Relaxed structures: Y5Zn

In Y5Zn, every Zn atom was replaced by Ga or Ag. Each began in the structure of Y5Zn, and the atoms and the lattice relaxed within its symmetry.

Y5Zn (P4/mmm), relaxed in vdW-DF3-opt1 (Quantum ESPRESSO):
{"group": "P4/mmm", "cell": {"a": 3.517, "c": 13.482}, "sites": [["Y", "1a", 0, 0, 0], ["Y", "2g", 0, 0, 0.3709], ["Y", "2h", 0.5, 0.5, 0.1828], ["Zn", "1d", 0.5, 0.5, 0.5]]}

Y5Zn (P4/mmm), relaxed in LDA (GPAW):
{"group": "P4/mmm", "cell": {"a": 3.467, "c": 13.276}, "sites": [["Y", "1a", 0, 0, 0], ["Y", "2g", 0, 0, 0.371], ["Y", "2h", 0.5, 0.5, 0.1827], ["Zn", "1d", 0.5, 0.5, 0.5]]}

Y5Ga (P4/mmm), relaxed in PBEsol (our DFT code):
{"group": "P4/mmm", "cell": {"a": 3.507, "c": 13.728}, "sites": [["Ga", "1d", 0.5, 0.5, 0.5], ["Y", "1a", 0, 0, 0], ["Y", "2g", 0, 0, 0.3695], ["Y", "2h", 0.5, 0.5, 0.1815]]}

Y5Ga (P4/mmm), relaxed in vdW-DF3-opt1 (Quantum ESPRESSO):
{"group": "P4/mmm", "cell": {"a": 3.504, "c": 13.699}, "sites": [["Ga", "1d", 0.5, 0.5, 0.5], ["Y", "1a", 0, 0, 0], ["Y", "2g", 0, 0, 0.3689], ["Y", "2h", 0.5, 0.5, 0.1815]]}

Y5Ag (P4/mmm), relaxed in LDA (GPAW):
{"group": "P4/mmm", "cell": {"a": 3.469, "c": 13.502}, "sites": [["Ag", "1d", 0.5, 0.5, 0.5], ["Y", "1a", 0, 0, 0], ["Y", "2g", 0, 0, 0.3648], ["Y", "2h", 0.5, 0.5, 0.1796]]}
